Relaxed structures: GeP

One point defect at a time was put into GeP: P vacancy; Ge-on-P antisite; Ge vacancy. The perfect cell has 32 atoms. Its lattice was held, and the atoms relaxed.

A neutral P vacancy in GeP (I4mm), 32-atom cell, relaxed in r2SCAN:
{"group": "I4mm", "cell": {"a": 9.999, "c": 11.447}, "sites": [["Ge", "2a", 0, 0, 0.5034], ["Ge", "2a", 0, 0, 0.9529], ["Ge", "4b", 0, 0.5, 0.0006], ["Ge", "8c", 0.2487, 0.2487, 0.5023], ["Ge", "8d", 0, 0.2483, 0.2483], ["Ge", "8d", 0, 0.2558, 0.7559], ["P", "2a", 0, 0, 0.2942], ["P", "4b", 0, 0.5, 0.2915], ["P", "8c", 0.2483, 0.2483, 0.2932], ["P", "8d", 0, 0.2466, 0.04], ["P", "8d", 0, 0.2505, 0.5462]]}

A neutral P vacancy in GeP (I4mm), 32-atom cell, relaxed in PBEsol:
{"group": "I4mm", "cell": {"a": 9.961, "c": 11.288}, "sites": [["Ge", "2a", 0, 0, 0.5036], ["Ge", "2a", 0, 0, 0.9459], ["Ge", "4b", 0, 0.5, 0.0024], ["Ge", "8c", 0.2483, 0.2483, 0.5043], ["Ge", "8d", 0, 0.2488, 0.2486], ["Ge", "8d", 0, 0.2529, 0.7597], ["P", "2a", 0, 0, 0.2921], ["P", "4b", 0, 0.5, 0.29], ["P", "8c", 0.2479, 0.2479, 0.292], ["P", "8d", 0, 0.2464, 0.037], ["P", "8d", 0, 0.2498, 0.5462]]}

A neutral Ge-on-P antisite in GeP (I4mm), 32-atom cell, relaxed in r2SCAN:
{"group": "I4mm", "cell": {"a": 9.999, "c": 11.447}, "sites": [["Ge", "2a", 0, 0, 0.0059], ["Ge", "2a", 0, 0, 0.5005], ["Ge", "2a", 0, 0, 0.7931], ["Ge", "4b", 0, 0.5, 0.4998], ["Ge", "8c", 0.2493, 0.2493, 0.9993], ["Ge", "8d", 0, 0.2491, 0.2517], ["Ge", "8d", 0, 0.2519, 0.747], ["P", "2a", 0, 0, 0.2924], ["P", "4b", 0, 0.5, 0.2916], ["P", "8c", 0.2487, 0.2487, 0.2916], ["P", "8d", 0, 0.2492, 0.044], ["P", "8d", 0, 0.2514, 0.5398]]}

A neutral Ge-on-P antisite in GeP (I4mm), 32-atom cell, relaxed in PBEsol:
{"group": "I4mm", "cell": {"a": 9.961, "c": 11.288}, "sites": [["Ge", "2a", 0, 0, 0.0088], ["Ge", "2a", 0, 0, 0.5019], ["Ge", "2a", 0, 0, 0.7925], ["Ge", "4b", 0, 0.5, 0.0014], ["Ge", "8c", 0.249, 0.249, 0.001], ["Ge", "8d", 0, 0.2492, 0.2539], ["Ge", "8d", 0, 0.2525, 0.7478], ["P", "2a", 0, 0, 0.2905], ["P", "4b", 0, 0.5, 0.29], ["P", "8c", 0.2492, 0.2492, 0.2899], ["P", "8d", 0, 0.2495, 0.0429], ["P", "8d", 0, 0.2513, 0.5374]]}

A neutral Ge vacancy in GeP (I4mm), 32-atom cell, relaxed in r2SCAN:
{"group": "I4mm", "cell": {"a": 9.999, "c": 11.447}, "sites": [["Ge", "2a", 0, 0, 0.4955], ["Ge", "4b", 0, 0.5, 0.0007], ["Ge", "8c", 0.2478, 0.2478, 0.0002], ["Ge", "8d", 0, 0.2414, 0.748], ["Ge", "8d", 0, 0.2524, 0.2489], ["P", "2a", 0, 0, 0.2857], ["P", "2a", 0, 0, 0.8108], ["P", "4b", 0, 0.5, 0.2941], ["P", "8c", 0.2497, 0.2497, 0.7918], ["P", "8d", 0, 0.2499, 0.5401], ["P", "8d", 0, 0.2622, 0.0421]]}

A neutral Ge vacancy in GeP (I4mm), 32-atom cell, relaxed in PBEsol:
{"group": "I4mm", "cell": {"a": 9.961, "c": 11.288}, "sites": [["Ge", "2a", 0, 0, 0.4972], ["Ge", "4b", 0, 0.5, 0.0018], ["Ge", "8c", 0.2489, 0.2489, 0.0014], ["Ge", "8d", 0, 0.2422, 0.7513], ["Ge", "8d", 0, 0.2517, 0.2489], ["P", "2a", 0, 0, 0.2846], ["P", "2a", 0, 0, 0.8194], ["P", "4b", 0, 0.5, 0.2917], ["P", "8c", 0.2495, 0.2495, 0.2898], ["P", "8d", 0, 0.2491, 0.5397], ["P", "8d", 0, 0.2604, 0.0384]]}
